TaMo3As4 (Pmm2)

TaMo3As4 was derived from TaMo3P4 (Pmm2; itself made from MoP by substitution) by replacing P by As.

Method
The geometry is from PBE (VASP, 450 eV cutoff) under symmetry constraints. Values from the machine-learned potential SevenNet-0 follow a separate relaxation.

Computing times, on virtual CPUs of a shared server
Method | k-points | One run
PBE (VASP) | 12×6×7 | 5.1 min on 1 CPU
r2SCAN (VASP) | 12×6×7 | 3.8 min on 4 CPUs
SevenNet-0 | n/a | under 1 s on 1 CPU
One run is the wall time to compute the 8-atom cell from scratch, at fixed geometry with those k-points, plus any analysis of its bands, orbitals and charges, which differs between methods.

The density of states is a broadened average over interpolated bands, and can be 20% or more from the value at the Fermi level itself.

Structure
Orthorhombic, Pmm2 (No. 25), with a = 3.369 Å, b = 6.774 Å, c = 5.853 Å
As 2g (0, 0.252, 0.664), 2h (1/2, 0.255, 0.169)
Mo 1b (0, 1/2, 0.997), 1c (1/2, 0, 0.501), 1d (1/2, 1/2, 0.503)
Ta 1a (0, 0, 0.999)

Properties
Method | Formation energy (eV/atom) | Volume per atom (Å³) | Density of states within 0.4 eV of E_F (states/eV per atom)
PBE | −0.285 | 16.70 | 0.50
SevenNet-0 | −0.288 | 16.86 | n/a

It has no band gap in PBE, and the states at the Fermi level are mainly Mo d.

Stability
At 0 K, SevenNet-0 finds it unstable, with imaginary vibration at the zone centre (down to 75i cm⁻¹).